W2MnFe (P4/mmm)

This crystal was built from V2MnFe (P4/mmm; itself made from VMn by substitution) by replacing V by W.

How was it computed?
Structure relaxed by PBE in our DFT code. Also run on that structure: LAK (VASP) and LDA (VASP). Relaxed separately: the machine-learned potential PET-OMat-S.

Computing times, on virtual CPUs of a shared Intel Xeon (Granite Rapids) server
Method | k-points | One run
PBE (our DFT code) | 13×13×7 | 1.9 min on 1 CPU
LDA (VASP) | 13×13×7 | not given
LAK (VASP) | 13×13×7 | not given
PET-OMat-S | n/a | under 1 s on 1 CPU
One run is the wall time to compute the 4-atom cell from scratch, at fixed geometry with those k-points, plus any analysis of its bands, orbitals and charges, which differs between methods.

The density of states is a broadened average over interpolated bands, and can be 20% or more from the value at the Fermi level itself. The formation energy's elemental references include antiferromagnetic fcc Mn. The Fermi velocity is from interpolated bands, which at times puts it 10 to 20% too low. Bulk W2MnFe was computed with parallel spins. At its relaxed geometry under PBE, the lower of two antiparallel starts ends within 15 meV per magnetic atom, so the true order is left open.

Where are the atoms?
The crystal is tetragonal, P4/mmm (No. 123), with a = 2.987 Å, c = 6.090 Å. Its sites are W 2h (1/2, 1/2, 0.251); Mn 1b (0, 0, 1/2); Fe 1a (0, 0, 0).

What is known of its stability?
At 0 K, PBE finds no imaginary vibration at the zone centre. In PBE it is unstable against its elements.

What does the calculation predict?
Property | Method and value
Formation energy (eV/atom) | PBE gives 0.144, PET-OMat-S gives 0.136
Spin moment per atom (μB) | PBE gives 0.56, LAK gives 0.89, LDA gives 0.54
Volume per atom (Å³) | PBE gives 13.58, PET-OMat-S gives 13.56
Bulk modulus (GPa) | PET-OMat-S gives 233
Density of states at E_F (states/eV per atom) | PBE gives 1.10, LAK gives 0.60, LDA gives 1.23
Highest phonon at Γ (cm⁻¹) | PBE gives 183, PET-OMat-S gives 174
Mean Fermi velocity (10⁵ m/s) | PBE gives 2.4, LAK gives 3.9, LDA gives 2.4

It has no band gap in PBE, and the states at the Fermi level are mainly W d and Mn d. With 17×17×9 k-points in place of 13×13×7, PBE gives a mean Fermi velocity of 2.6 × 10⁵ m/s.